Sc3RhCo2Sn3 (P-62m)

The starting structure is that of ZrRhSn (P-62c), with the Rh on one of its sites replaced by Co, and Zr replaced by Sc.

VASP relaxed the atoms and the lattice in PBE, with PBE PAW potentials (Sc_sv, Co, Rh_pv, Sn_d), a 520 eV cutoff, Gaussian smearing of 0.1 eV and 4×4×4 k-points along the computed cell's own vectors. The spins are collinear and spin–orbit coupling is left out, so no moment has an orbital part. An atom's moment is the part within a sphere round it, so the atoms' moments needn't add up to the cell's. In a test, such moments on V to Ni lay typically 0.2 to 0.4 μB from measured ordered moments. In a test, a search of spin orders like the one below ended with antiparallel spins for three in four known antiferromagnets, and with parallel ones for seven in eight ferromagnets.

Computing times, on virtual CPUs of a shared Intel Xeon server
Method | k-points | Work | Runs | Total CPU time
PBE (VASP) | 4×4×4 | 1 cell of 18 atoms, relaxed | 6 | 3.1 h
A total includes any relaxation, mostly from another method's geometry, and further runs for band edges, spin states, other properties or references, whose cells and meshes can differ.

The PBE formation energy is against the pure elements, each relaxed by the same method, and has no fitted corrections. In a test on known compounds, such values lay typically 0.05 eV per atom from measured enthalpies, and over 0.18 in one case of ten. It doesn't show whether the crystal is stable against other compounds.

Property | Method and value
Net spin moment of the 18-atom cell | PBE gives 1.31 μB
Formation energy | PBE gives −0.581 eV/atom
Volume | PBE gives 18.27 Å³ per atom

In PBE the state given has parallel spins, and no gap or one of under 0.1 eV. Its spins started with sizes of 2.5 μB on Co. The crystal was first relaxed from a start with parallel spins, and two other patterns of signs were then tried at that geometry. The first state is the one given. The nearest other had antiparallel spins that cancel, and lay 1 meV per atom of Co above it. So small a difference leaves the true order open. The relaxation kept the symmetry of the atoms and their starting spins. Any distortions of under 0.02 Å were then averaged out. The crystal started in the space group P-62c and ended in P-62m.

The crystal is hexagonal, P-62m (No. 189), with a = 7.394 Å, c = 3.473 Å. These and the sites are of the conventional cell, and the computed one has 18 atoms.

Element | Site | Position | Spin moment in PBE (μB)
Sc | 3g | 0, 0.6063, 1/2 | −0.09
Co | 2c | 1/3, 2/3, 0 | 0.57
Rh | 1b | 0, 0, 1/2 | −0.01
Sn | 3f | 0, 0.2832, 0 | 0.00